Relaxed structures: NiAl

In NiAl, every Al atom was replaced by Si, Cu or Ge. Each began in the structure of NiAl, and the atoms and the lattice relaxed within its symmetry.

NiCu (Pm-3m), spin-polarized, relaxed in PBE (GPAW):
{"group": "Pm-3m", "cell": {"a": 2.839}, "sites": [["Cu", "1a", 0, 0, 0], ["Ni", "1b", 0.5, 0.5, 0.5]]}

NiGe (Pm-3m), unstable to distortion according to a learned potential, relaxed in PBE (GPAW):
{"group": "Pm-3m", "cell": {"a": 2.974}, "sites": [["Ge", "1a", 0, 0, 0], ["Ni", "1b", 0.5, 0.5, 0.5]]}

NiCu (Pm-3m), held on the lattice of NiAl, spin-polarized, relaxed in PBE (GPAW):
{"group": "Pm-3m", "cell": {"a": 2.894}, "sites": [["Cu", "1a", 0, 0, 0], ["Ni", "1b", 0.5, 0.5, 0.5]]}
